Computed properties of HfZrSn2O8 (P-1)

HfZrSn2O8 was built from HfTi3O8 (C2/m; itself made from TiO2 by substitution) by replacing Ti by Zr, then replacing 66.7% of the Zr by Sn in an ordered pattern.

Method
The geometry is from PBEsol (GPAW, 800 eV cutoff) under symmetry constraints. Single-point runs followed with rSCAN (VASP). Values from the machine-learned potential SevenNet-l3i5 follow a separate relaxation.

Computing times, on virtual CPUs of a shared server
Method | k-points | One run
PBEsol (GPAW) | 4×4×5 | 3.3 min on 4 CPUs
rSCAN (VASP) | 4×4×5 | not given
SevenNet-l3i5 | n/a | 1 s on 1 CPU
One run is the wall time to compute the 12-atom cell from scratch, at fixed geometry with those k-points, plus any analysis of its bands, orbitals and charges, which differs between methods.

Structure
The crystal is triclinic (P-1). Its primitive cell in POSCAR format:
HfZrSn2O8
1.0
4.7875 3.2192 0.019
4.8012 -3.2398 0.0183
0.0137 -0.0006 -4.8001
O Sn Zr Hf
8 2 1 1
Direct
0.3467 0.3487 0.6986
0.1528 0.6524 0.1992
0.8472 0.3476 0.8008
0.1496 0.1546 0.3098
0.8504 0.8454 0.6902
0.65 0.1539 0.1892
0.35 0.8461 0.8108
0.6533 0.6513 0.3014
0 0.5 0.5
0.5 0.5 0
0.5 0 0.5
0 0 0

Hf has 6 O at 2.08 to 2.10 Å; Zr has 6 O at 2.09 to 2.10 Å; Sn has 6 O at 2.05 to 2.09 Å.

Properties
Band gap (eV): PBEsol gives 2.64, rSCAN gives 3.27
Formation energy (eV/atom): PBEsol gives −2.596, SevenNet-l3i5 gives −2.504
Volume per atom (Å³): PBEsol gives 12.39, SevenNet-l3i5 gives 12.83
Bulk modulus (GPa): SevenNet-l3i5 gives 190
Harmonic-mean electron mass (m_e): PBEsol gives 0.403, rSCAN gives 0.428
Harmonic-mean hole mass (m_e): PBEsol gives 1.71, rSCAN gives 1.70

In PBEsol the gap is direct; the valence edge is mainly O p.

Stability
At 0 K, SevenNet-l3i5 finds no imaginary vibration in a supercell of 24 atoms. Its PBEsol energy of mixing from HfZr3O8 and HfSn3O8 in the C2/m structure is +22 meV/atom.